Relaxed structures: Zr3V2C5

In Zr3V2C5, one Zr atom in 12 (site 2 of 2) was replaced by Ti or Hf. All runs used one cell of 40 atoms, in which the atoms and the lattice relaxed.

Zr3V2C5 (R-3m), relaxed in HSE12s (doubtful: the cell's symmetry or starting geometry may have kept it from a lower structure):
{"group": "R-3m", "cell": {"a": 3.168, "c": 38.25}, "sites": [["C", "3b", 0, 0, 0.5], ["C", "6c", 0, 0, 0.1084], ["C", "6c", 0, 0, 0.2971], ["V", "6c", 0, 0, 0.1949], ["Zr", "3a", 0, 0, 0], ["Zr", "6c", 0, 0, 0.4057]]}

Zr3V2C5 (R-3m), relaxed in HSE06 (doubtful: the cell's symmetry or starting geometry may have kept it from a lower structure):
{"group": "R-3m", "cell": {"a": 3.175, "c": 38.286}, "sites": [["C", "3b", 0, 0, 0.5], ["C", "6c", 0, 0, 0.1082], ["C", "6c", 0, 0, 0.2972], ["V", "6c", 0, 0, 0.195], ["Zr", "3a", 0, 0, 0], ["Zr", "6c", 0, 0, 0.4058]]}

Ti substituting for Zr (site 2 of 2) in Zr3V2C5 (R-3m), 1 in 12, relaxed in r2SCAN (doubtful: the cells may differ in a second way, such as a distortion that only some of them made, so their differences needn't come from the stated change):
{"group": "R-3m", "cell": {"a": 6.371, "c": 38.368}, "sites": [["C", "3b", 0, 0, 0.5], ["C", "6c", 0, 0, 0.108], ["C", "6c", 0, 0, 0.2972], ["C", "9d", 0, 0.5, 0.5], ["C", "18h", 0.0048, 0.5024, 0.1075], ["C", "18h", 0.0079, 0.5039, 0.7017], ["Ti", "3a", 0, 0, 0], ["V", "6c", 0, 0, 0.1934], ["V", "18h", 0.0195, 0.5097, 0.1958], ["Zr", "6c", 0, 0, 0.4036], ["Zr", "9e", 0, 0.5, 0], ["Zr", "18h", 0.0013, 0.5007, 0.5944]]}

Ti substituting for Zr (site 2 of 2) in Zr3V2C5 (R-3m), 1 in 12, relaxed in PBEsol (doubtful: the cells may differ in a second way, such as a distortion that only some of them made, so their differences needn't come from the stated change):
{"group": "R-3m", "cell": {"a": 6.316, "c": 38.085}, "sites": [["C", "3b", 0, 0, 0.5], ["C", "6c", 0, 0, 0.1085], ["C", "6c", 0, 0, 0.2972], ["C", "9d", 0, 0.5, 0.5], ["C", "18h", 0.0033, 0.5017, 0.1077], ["C", "18h", 0.0083, 0.5041, 0.7017], ["Ti", "3a", 0, 0, 0], ["V", "6c", 0, 0, 0.194], ["V", "18h", 0.0158, 0.5079, 0.1957], ["Zr", "6c", 0, 0, 0.4038], ["Zr", "9e", 0, 0.5, 0], ["Zr", "18h", 0.0012, 0.5006, 0.5945]]}

Ti substituting for Zr (site 2 of 2) in Zr3V2C5 (R-3m), 1 in 12, relaxed in HSE06 (doubtful: the cells may differ in a second way, such as a distortion that only some of them made, so their differences needn't come from the stated change):
{"group": "R-3m", "cell": {"a": 6.337, "c": 38.079}, "sites": [["C", "3b", 0, 0, 0.5], ["C", "6c", 0, 0, 0.1085], ["C", "6c", 0, 0, 0.297], ["C", "9d", 0, 0.5, 0.5], ["C", "18h", 0.0058, 0.5029, 0.1078], ["C", "18h", 0.0083, 0.5041, 0.7017], ["Ti", "3a", 0, 0, 0], ["V", "6c", 0, 0, 0.1929], ["V", "18h", 0.0247, 0.5124, 0.1957], ["Zr", "6c", 0, 0, 0.4034], ["Zr", "9e", 0, 0.5, 0], ["Zr", "18h", 0.0015, 0.5008, 0.5941]]}

Hf substituting for Zr (site 2 of 2) in Zr3V2C5 (R-3m), 1 in 12, relaxed in r2SCAN (doubtful: the cells may differ in a second way, such as a distortion that only some of them made, so their differences needn't come from the stated change):
{"group": "R-3m", "cell": {"a": 6.398, "c": 38.438}, "sites": [["C", "3b", 0, 0, 0.5], ["C", "6c", 0, 0, 0.1081], ["C", "6c", 0, 0, 0.297], ["C", "9d", 0, 0.5, 0.5], ["C", "18h", 0.0023, 0.5012, 0.7025], ["C", "18h", 0.0047, 0.5024, 0.1078], ["Hf", "3a", 0, 0, 0], ["V", "6c", 0, 0, 0.193], ["V", "18h", 0.0211, 0.5105, 0.1957], ["Zr", "6c", 0, 0, 0.404], ["Zr", "9e", 0, 0.5, 0], ["Zr", "18h", 0.0006, 0.5003, 0.5939]]}

Hf substituting for Zr (site 2 of 2) in Zr3V2C5 (R-3m), 1 in 12, relaxed in HSE12s (doubtful: the cells may differ in a second way, such as a distortion that only some of them made, so their differences needn't come from the stated change):
{"group": "R-3m", "cell": {"a": 6.354, "c": 38.091}, "sites": [["C", "3b", 0, 0, 0.5], ["C", "6c", 0, 0, 0.1088], ["C", "6c", 0, 0, 0.2969], ["C", "9d", 0, 0.5, 0.5], ["C", "18h", 0.0017, 0.5009, 0.7027], ["C", "18h", 0.0054, 0.5027, 0.1083], ["Hf", "3a", 0, 0, 0], ["V", "6c", 0, 0, 0.1924], ["V", "18h", 0.0262, 0.5131, 0.1955], ["Zr", "6c", 0, 0, 0.404], ["Zr", "9e", 0, 0.5, 0], ["Zr", "18h", 0.0008, 0.5004, 0.5935]]}

Hf substituting for Zr (site 2 of 2) in Zr3V2C5 (R-3m), 1 in 12, relaxed in HSE06 (doubtful: the cells may differ in a second way, such as a distortion that only some of them made, so their differences needn't come from the stated change):
{"group": "R-3m", "cell": {"a": 6.365, "c": 38.165}, "sites": [["C", "3b", 0, 0, 0.5], ["C", "6c", 0, 0, 0.1086], ["C", "6c", 0, 0, 0.2969], ["C", "9d", 0, 0.5, 0.5], ["C", "18h", 0.0018, 0.5009, 0.7026], ["C", "18h", 0.0053, 0.5027, 0.1081], ["Hf", "3a", 0, 0, 0], ["V", "6c", 0, 0, 0.1926], ["V", "18h", 0.0255, 0.5127, 0.1956], ["Zr", "6c", 0, 0, 0.404], ["Zr", "9e", 0, 0.5, 0], ["Zr", "18h", 0.0008, 0.5004, 0.5936]]}
